Crystal record: CaMnH6 (R-3m)

CaMnH6 was built from CaMnF6 (R-3) by replacing F by H.

HSE06: hybrid DFT (our DFT code), gave the structure
r2SCAN: meta-GGA DFT (our DFT code), relaxed for itself
PBEsol+SOC: plane-wave DFT (VASP), at the HSE06 geometry

Computing times, on virtual CPUs of a shared AMD EPYC server
Method | k-points | One run
HSE06 (our DFT code) | 6×6×6 | 56 s on 2 CPUs
r2SCAN (our DFT code) | 6×6×6 | 36 s on 1 CPU
PBEsol+SOC (VASP) | 6×6×6 | not given
LAK (VASP) | 6×6×6 | not given
TASK (VASP) | 6×6×6 | not given
PBE0 (our DFT code) | 4×4×4 | 53 s on 1 CPU
RPA@r2SCAN (VASP) | n/a | not given
PBEsol+DMFT (w2dynamics) | 10×10×10 | not given
One run is the wall time to compute the 8-atom cell from scratch, at fixed geometry with those k-points, plus any analysis of its bands, orbitals and charges, which differs between methods. Semilocal runs correct the energies, forces and stresses of PBE0 (our DFT code) for a coarse k-mesh, and a single run's time leaves them out. The RPA's time for a cell covers about twenty starts of its program, on the primitive cell and several k-meshes, which count as one run. DMFT's k-points and times are for primitive cells, which can have fewer atoms, and one run covers its bands and all the iterations of its loop.

An atom moved by 0.8 Å as the cell relaxed, so its bonds may not be those that it was built with. A machine-learned potential finds that this structure, once disturbed, distorts and gains at least 215 meV per atom. The formation energy's elemental references include antiferromagnetic fcc Mn. Bulk CaMnH6 was computed with parallel spins. At its relaxed geometry under PBEsol, the lower of two antiparallel starts ends within 15 meV per magnetic atom, so the true order is left open.

Property | Method and value
Band gap (eV) | HSE06 gives 2.02, r2SCAN gives 1.28, PBEsol+SOC gives 0.25
Formation energy (eV/atom) | HSE06 gives −0.068, r2SCAN gives −0.148
Spin moment per atom (μB) | HSE06 gives 0.38, r2SCAN gives 0.38, PBEsol+SOC gives 0.37
Volume per atom (Å³) | HSE06 gives 9.42, r2SCAN gives 9.34

PBE0 typically makes a semiconductor's gap 0.5 eV too wide. The hybrid PBE0 in our DFT code disagrees on the band gap, giving 2.72 eV. Dynamical mean-field theory (PBEsol+DMFT in w2dynamics; U = 6.8 eV and J = 0.76 eV on Mn d) describes the paramagnet at 600 K. Such results depend on U and J, and a gap is typically 0.6 eV off. The paramagnet is an insulator, whose states are 4% Mn d just below the gap and 90% just above. It has a gap of about 1.1 eV and unscreened d moments of up to 3.2 μB.

At 0 K, HSE06 finds it unstable, with imaginary vibration at the zone centre (down to 147i cm⁻¹). The RPA's numerical error is about 5 meV per atom in a crystal with a clear gap and 15 in one without (40 in a magnetic metal), or at times three times that, so it doesn't resolve smaller differences. Its formation energies count from magnetic elements whose own energies can be 0.1 to 0.2 eV per atom off. In RPA@r2SCAN (VASP), at the HSE06 geometry, this crystal's formation energy from the elements is −0.053 eV/atom.

The crystal is trigonal (R-3m). Its primitive cell in extended XYZ format, in Å:
8
Lattice="2.2888 1.3215 -4.154 0 -2.6429 -4.154 -2.2888 1.3215 -4.154" pbc="T T T"
H 0 1.311 -5.279
H 0 -1.311 -7.183
H -1.135 -0.655 -5.279
H 1.135 0.655 -7.183
H 1.135 -0.655 -5.279
H -1.135 0.655 -7.183
Ca 0 0 0
Mn 0 0 -6.231